Relaxed structures: Ba2ZrSnO6

In Ba2ZrSnO6, a fraction x of the Sn atoms was replaced by Pb. Every composition used one cell of 20 atoms with 2 of these sites, and the atoms and the lattice relaxed.

Ba4Zr2SnPbO12 (I4/mmm), relaxed in PBEsol (VASP):
{"group": "I4/mmm", "cell": {"a": 5.952, "c": 16.706}, "sites": [["Ba", "8g", 0, 0.5, 0.1245], ["O", "4e", 0, 0, 0.1243], ["O", "4e", 0, 0, 0.3725], ["O", "8f", 0.25, 0.25, 0.25], ["O", "8h", 0.244, 0.244, 0], ["Pb", "2b", 0, 0, 0.5], ["Sn", "2a", 0, 0, 0], ["Zr", "4e", 0, 0, 0.2483]]}
